Computed properties of Sc5Sb3S (P63/mcm)

The starting structure is a calculated one from the Open Quantum Materials Database.

How was it computed?
Our DFT code relaxed the cell in r2SCAN, with our DFT code's soft PAW datasets, plane waves to 500 eV, Gaussian smearing of 0.1 eV. A copy was also relaxed with PBEsol (our DFT code), the machine-learned potential MACE-MPA-0 and the hybrid HSE06 (our DFT code).

Computing times, on virtual CPUs of a shared AMD EPYC server
Method | k-points | One run
r2SCAN (our DFT code) | 4×4×5 | 61 s on 1 CPU
r2SCAN (VASP) | 4×4×5 | not given
PBEsol (our DFT code) | 4×4×5 | 48 s on 1 CPU
MS0 (VASP) | 4×4×5 | not given
r2SCAN+SOC (our DFT code) | 4×4×5 | 1.8 min on 16 CPUs
HSE06 (our DFT code) | 4×4×5 | 58 s on 12 CPUs
HSE03 (our DFT code) | 4×4×5 | 65 s on 8 CPUs
MACE-MPA-0 | n/a | under 1 s on 1 CPU
One run is the wall time to compute the 18-atom cell from scratch, at fixed geometry with those k-points, plus any analysis of its bands, orbitals and charges, which differs between methods.

The formation energy's elemental references include the S8 molecule. HSE06 tends to make a metal's bands too wide and its moments too large, so a GGA is often nearer to measurement. The density of states is a broadened average over interpolated bands, and can be 20% or more from the value at the Fermi level itself. The k-mesh alone can make changes of about 3% in the density of states, so its trend here is hardly resolved.

What does the calculation predict?
Property | r2SCAN | PBEsol | MACE-MPA-0 | HSE06
Formation energy (eV/atom) | −1.301 | −1.244 | −1.127 | −1.285
Bulk modulus (GPa) | n/a | 88 | 87 | 88
Density of states within 0.4 eV of E_F (states/eV per atom) | 0.68 | 0.70 | n/a | 0.52
Shear modulus (GPa) | n/a | 57 | 43 | 57

LDA in the program GPAW has no result, as it didn't converge within the allowed steps.

What is known of its stability?
At 0 K, PBEsol finds no imaginary vibration at the zone centre.

Where are the atoms?
The crystal is hexagonal, P63/mcm (No. 193), with a = 8.456 Å, c = 6.188 Å. Its sites are S 2b (0, 0, 0); Sc 4d (1/3, 2/3, 0), 6g (0, 0.2493, 1/4); Sb 6g (0, 0.6016, 1/4).